Relaxed structures: ScCuHfSe4

In ScCuHfSe4, one Cu atom in 4 was replaced by Co or Ag. All runs used one cell of 28 atoms, in which the atoms and the lattice relaxed.

ScCuHfSe4 (Imma), relaxed in r2SCAN+rVV10:
{"group": "Imma", "cell": {"a": 7.654, "b": 7.682, "c": 10.842}, "sites": [["Cu", "4e", 0, 0.25, 0.6205], ["Hf", "4c", 0.25, 0.25, 0.25], ["Sc", "4a", 0, 0, 0], ["Se", "8h", 0, 0.006, 0.2498], ["Se", "8i", 0.2447, 0.25, 0.0054]]}

Co substituting for Cu in ScCuHfSe4 (Imma), 1 in 4, spin-polarized, relaxed in r2SCAN:
28
Lattice="-7.6778 0 0 0 -7.7337 0 0 0 10.8991" pbc="T T T"
Se -5.801 -1.933 0.063
Se -1.877 -1.933 0.063
Co -3.839 -5.8 1.373
Se -3.839 -3.8 2.731
Se 0 -3.823 2.717
Hf -5.781 -1.933 2.722
Hf -1.897 -1.933 2.722
Se -3.839 -0.067 2.731
Se 0 -0.044 2.717
Cu 0 -5.8 4.136
Se -5.717 -1.933 5.382
Se -1.961 -1.933 5.382
Se -5.71 -5.8 5.505
Se -1.968 -5.8 5.505
Sc -3.839 -3.859 5.461
Sc -3.839 -0.008 5.461
Cu 0 -1.933 6.769
Se -3.839 -7.682 8.169
Se 0 -7.678 8.182
Hf -5.756 -5.8 8.154
Hf -1.922 -5.8 8.154
Se -3.839 -3.918 8.169
Se 0 -3.922 8.182
Cu -3.839 -1.933 9.578
Se -5.793 -5.8 10.833
Se -1.885 -5.8 10.833
Sc 0 -3.857 10.895
Sc 0 -0.01 10.895

Co substituting for Cu in ScCuHfSe4 (Imma), 1 in 4, spin-polarized, relaxed in PBEsol:
28
Lattice="-7.5888 0 0 0 -7.6538 0 0 0 10.7408" pbc="T T T"
Sc 0 -3.819 0.01
Se -5.732 -1.913 0.04
Se -1.857 -1.913 0.04
Sc 0 -0.008 0.01
Co -3.794 -5.74 1.349
Se -3.794 -3.79 2.657
Se 0 -3.789 2.692
Hf -5.698 -1.913 2.683
Hf -1.891 -1.913 2.683
Se -3.794 -0.037 2.657
Se 0 -0.038 2.692
Cu 0 -5.74 4.068
Se -5.657 -1.913 5.322
Se -1.932 -1.913 5.322
Se -5.649 -5.74 5.41
Se -1.939 -5.74 5.41
Sc -3.794 -3.821 5.369
Sc -3.794 -0.006 5.369
Cu 0 -1.913 6.684
Hf -5.689 -5.74 8.041
Hf -1.9 -5.74 8.041
Se -3.794 -7.616 8.055
Se 0 -7.609 8.063
Se -3.794 -3.865 8.055
Se 0 -3.872 8.063
Cu -3.794 -1.913 9.428
Se -5.696 -5.74 10.709
Se -1.893 -5.74 10.709

Co substituting for Cu in ScCuHfSe4 (Imma), 1 in 4, spin-polarized, relaxed in r2SCAN+rVV10:
28
Lattice="-7.6461 0 0 0 -7.6983 0 0 0 10.848" pbc="T T T"
Se -5.773 -1.925 0.057
Se -1.873 -1.925 0.057
Co -3.823 -5.774 1.37
Se -3.823 -3.787 2.716
Se 0 -3.812 2.706
Hf -5.757 -1.925 2.71
Hf -1.889 -1.925 2.71
Se -3.823 -0.062 2.716
Se 0 -0.037 2.706
Cu 0 -5.774 4.115
Sc -3.823 -3.842 5.435
Se -5.698 -1.925 5.362
Se -1.948 -1.925 5.362
Sc -3.823 -0.007 5.435
Se -5.69 -5.774 5.474
Se -1.956 -5.774 5.474
Cu 0 -1.925 6.741
Se -3.823 -7.653 8.133
Se 0 -7.649 8.141
Hf -5.732 -5.774 8.117
Hf -1.914 -5.774 8.117
Se -3.823 -3.895 8.133
Se 0 -3.899 8.141
Cu -3.823 -1.925 9.529
Se -5.766 -5.774 10.788
Se -1.88 -5.774 10.788
Sc 0 -3.839 10.843
Sc 0 -0.01 10.843

Ag substituting for Cu in ScCuHfSe4 (Imma), 1 in 4, relaxed in r2SCAN:
28
Lattice="-7.7443 0 0 0 -7.77 0 0 0 10.9848" pbc="T T T"
Se -5.839 -1.942 0.096
Se -1.906 -1.942 0.096
Ag -3.872 -5.827 1.323
Se 0 -3.835 2.725
Se 0 -0.05 2.725
Se -3.872 -3.748 2.849
Hf -5.834 -1.942 2.781
Hf -1.91 -1.942 2.781
Se -3.872 -0.137 2.849
Cu 0 -5.827 4.167
Se -5.768 -1.942 5.448
Se -1.976 -1.942 5.448
Se -5.752 -5.827 5.541
Se -1.992 -5.827 5.541
Sc -3.872 -3.868 5.533
Sc -3.872 -0.017 5.533
Cu 0 -1.942 6.81
Se -3.872 -7.7 8.246
Se 0 -7.717 8.213
Hf -5.818 -5.827 8.192
Hf -1.926 -5.827 8.192
Se -3.872 -3.955 8.246
Se 0 -3.938 8.213
Cu -3.872 -1.942 9.679
Se -5.953 -5.827 10.826
Se -1.792 -5.827 10.826
Sc 0 -3.855 10.945
Sc 0 -0.03 10.945

Ag substituting for Cu in ScCuHfSe4 (Imma), 1 in 4, relaxed in PBEsol:
28
Lattice="-7.6481 0 0 0 -7.6982 0 0 0 10.8536" pbc="T T T"
Se -5.755 -1.925 0.083
Se -1.893 -1.925 0.083
Ag -3.824 -5.774 1.313
Se 0 -3.816 2.697
Hf -5.763 -1.925 2.747
Hf -1.885 -1.925 2.747
Se 0 -0.034 2.697
Se -3.824 -3.729 2.808
Se -3.824 -0.12 2.808
Cu 0 -5.774 4.104
Se -5.702 -1.925 5.397
Se -1.946 -1.925 5.397
Se -5.689 -5.774 5.458
Se -1.959 -5.774 5.458
Sc -3.824 -3.834 5.469
Sc -3.824 -0.015 5.469
Cu 0 -1.925 6.741
Se 0 -7.658 8.11
Hf -5.744 -5.774 8.093
Hf -1.904 -5.774 8.093
Se 0 -3.89 8.11
Se -3.824 -7.644 8.159
Se -3.824 -3.903 8.159
Cu -3.824 -1.925 9.55
Se -5.872 -5.774 10.713
Se -1.776 -5.774 10.713
Sc 0 -3.815 10.815
Sc 0 -0.034 10.815

Ag substituting for Cu in ScCuHfSe4 (Imma), 1 in 4, relaxed in r2SCAN+rVV10:
28
Lattice="-7.711 0 0 0 -7.7309 0 0 0 10.9321" pbc="T T T"
Se -5.807 -1.933 0.091
Se -1.904 -1.933 0.091
Ag -3.856 -5.798 1.316
Se 0 -3.823 2.713
Se 0 -0.042 2.713
Se -3.856 -3.735 2.834
Hf -5.809 -1.933 2.767
Hf -1.902 -1.933 2.767
Se -3.856 -0.13 2.834
Cu 0 -5.798 4.143
Se -5.747 -1.933 5.427
Se -1.964 -1.933 5.427
Se -5.732 -5.798 5.508
Se -1.979 -5.798 5.508
Sc -3.856 -3.849 5.508
Sc -3.856 -0.016 5.508
Cu 0 -1.933 6.78
Se -3.856 -7.667 8.211
Se 0 -7.685 8.172
Hf -5.794 -5.798 8.153
Hf -1.917 -5.798 8.153
Se -3.856 -3.929 8.211
Se 0 -3.912 8.172
Cu -3.856 -1.933 9.626
Se -5.924 -5.798 10.78
Se -1.787 -5.798 10.78
Sc 0 -3.834 10.893
Sc 0 -0.032 10.893
